Relaxed structures: BiSI

One point defect at a time was put into BiSI: I vacancy; Bi vacancy. The perfect cell has 24 atoms. Its lattice was held, and the atoms relaxed.

BiSI (Pnma), relaxed in PBEsol+D3(BJ) (SIESTA) (doubtful: it relaxed to a cell whose proportions differ from the given one's by over 8%):
{"group": "Pnma", "cell": {"a": 8.189, "b": 4.19, "c": 9.627}, "sites": [["Bi", "4c", 0.1617, 0.25, 0.8824], ["I", "4c", 0.008, 0.75, 0.6632], ["S", "4c", 0.1583, 0.75, 0.0666]]}

A neutral I vacancy in BiSI (Pnma), 24-atom cell, relaxed in r2SCAN (VASP):
23
Lattice="0 -8.3941 0 8.7765 0 0 0 4.1971 10.6728" pbc="T T T"
S 7.387 -5.332 0.485
S 7.387 -0.963 0.485
Bi 1.059 -5.404 1.321
Bi 1.059 -0.891 1.321
I 4.245 -7.345 1.846
I 4.259 -3.148 1.856
I 8.581 -3.148 3.444
Bi 5.399 -5.203 3.985
Bi 5.399 -1.093 3.985
S 2.972 -5.253 4.874
S 2.972 -1.043 4.874
S 5.829 1.049 5.714
S 5.738 -3.148 5.768
Bi 3.291 -3.148 6.646
Bi 3.411 1.049 6.645
I 0.159 -5.282 7.242
I 0.159 -1.013 7.242
I 4.531 -1.06 8.76
I 4.531 3.159 8.76
Bi 7.699 -3.148 9.34
Bi 7.793 1.049 9.427
S 1.412 -3.148 10.137
S 1.394 1.049 10.405

A neutral I vacancy in BiSI (Pnma), 24-atom cell, relaxed in PBEsol (VASP):
23
Lattice="0 -8.2569 0 8.4533 0 0 0 4.1285 10.2848" pbc="T T T"
S 7.094 -5.239 0.557
S 7.094 -0.954 0.557
Bi 1.151 -5.297 1.28
Bi 1.151 -0.896 1.28
I 4.106 -7.225 1.708
I 4.101 -3.096 1.723
I 8.284 -3.096 3.37
Bi 5.305 -5.114 3.844
Bi 5.305 -1.078 3.844
S 2.823 -5.168 4.623
S 2.823 -1.024 4.623
S 5.548 -3.096 5.637
S 5.647 1.032 5.579
Bi 3.038 -3.096 6.412
Bi 3.164 1.032 6.412
I 0.147 -5.196 6.922
I 0.147 -0.997 6.922
I 4.362 -1.042 8.499
I 4.362 3.107 8.499
Bi 7.307 -3.096 9.01
Bi 7.379 1.032 9.098
S 1.391 -3.096 9.698
S 1.375 1.032 9.938

A neutral I vacancy in BiSI (Pnma), 24-atom cell, relaxed in PBEsol+D3(BJ) (SIESTA) (doubtful: it relaxed to a cell whose proportions differ from the given one's by over 8%):
23
Lattice="0 -8.3792 0 8.1886 0 0 0 4.1896 9.6273" pbc="T T T"
S 6.912 -5.33 0.672
S 6.912 -0.955 0.672
Bi 1.341 -5.354 1.175
Bi 1.341 -0.931 1.175
I 4.153 -7.332 1.534
I 4.156 -3.142 1.552
I 0.037 -3.142 3.215
Bi 5.367 -5.216 3.668
Bi 5.367 -1.069 3.668
S 2.752 -5.28 4.184
S 2.752 -1.005 4.184
S 5.36 -3.142 5.437
S 5.436 1.047 5.427
Bi 2.72 -3.142 5.943
Bi 2.825 1.047 6.03
I 8.149 -5.306 6.336
I 8.149 -0.978 6.336
I 4.078 -1.064 8.041
I 4.078 3.159 8.041
Bi 6.896 -3.142 8.452
Bi 6.932 1.047 8.563
S 1.335 -3.142 8.926
S 1.329 1.047 9.122

A neutral Bi vacancy in BiSI (Pnma), 24-atom cell, spin-polarized, relaxed in r2SCAN (VASP):
23
Lattice="0 -8.3941 0 8.7765 0 0 0 4.1971 10.6728" pbc="T T T"
S 7.574 -4.823 0.396
S 7.574 -1.472 0.396
Bi 1.19 -5.16 1.388
Bi 1.19 -1.135 1.388
I 4.477 -7.345 1.861
I 4.361 -3.148 1.908
I 8.637 1.049 3.304
I 0.114 -3.148 3.581
Bi 5.507 -5.234 4.073
Bi 5.507 -1.061 4.073
S 3.078 -5.27 4.901
S 3.078 -1.025 4.901
S 5.912 1.049 5.812
S 5.832 -3.148 5.854
Bi 3.361 -3.148 6.705
Bi 3.49 1.049 6.695
I 0.253 -5.212 7.264
I 0.253 -1.084 7.264
I 4.493 -1.072 8.818
I 4.493 3.17 8.818
Bi 7.985 -3.148 9.063
S 7.918 1.049 9.902
S 1.433 -3.148 10.36

A neutral Bi vacancy in BiSI (Pnma), 24-atom cell, spin-polarized, relaxed in PBEsol (VASP):
23
Lattice="0 -8.2569 0 8.4533 0 0 0 4.1285 10.2848" pbc="T T T"
S 7.316 -4.766 0.389
S 7.316 -1.426 0.389
Bi 1.275 -5.108 1.405
Bi 1.275 -1.085 1.405
I 4.335 -7.225 1.689
I 4.194 -3.096 1.73
I 8.299 1.032 3.265
I 0.039 -3.096 3.511
Bi 5.394 -5.135 3.912
Bi 5.394 -1.058 3.912
S 2.906 -5.177 4.626
S 2.906 -1.015 4.626
S 5.712 1.032 5.641
S 5.62 -3.096 5.706
Bi 3.235 1.032 6.426
Bi 3.086 -3.096 6.467
I 0.223 -5.143 6.988
I 0.223 -1.05 6.988
I 4.327 -1.053 8.524
I 4.327 3.118 8.524
Bi 7.55 -3.096 8.838
S 7.725 1.032 9.484
S 1.435 -3.096 9.962

A neutral Bi vacancy in BiSI (Pnma), 24-atom cell, spin-polarized, relaxed in PBEsol+D3(BJ) (SIESTA) (doubtful: it relaxed to a cell whose proportions differ from the given one's by over 8%):
23
Lattice="0 -8.3792 0 8.1886 0 0 0 4.1896 9.6273" pbc="T T T"
S 7.086 -4.846 0.435
S 7.086 -1.438 0.435
Bi 1.48 -5.164 1.129
Bi 1.48 -1.12 1.129
I 4.486 -7.332 1.527
I 4.295 -3.142 1.643
I 0.067 1.047 3.089
I 0.204 -3.142 3.295
Bi 5.507 -5.224 3.799
Bi 5.507 -1.06 3.799
S 2.878 -5.243 4.172
S 2.878 -1.041 4.172
S 5.486 1.047 5.547
S 5.393 -3.142 5.585
Bi 2.862 1.047 5.922
Bi 2.711 -3.142 6.037
I 0.013 -5.244 6.439
I 0.013 -1.04 6.439
I 3.953 -1.006 8.12
I 3.953 3.101 8.12
Bi 6.943 -3.142 8.356
S 7.38 1.047 8.808
S 1.315 -3.142 9.096
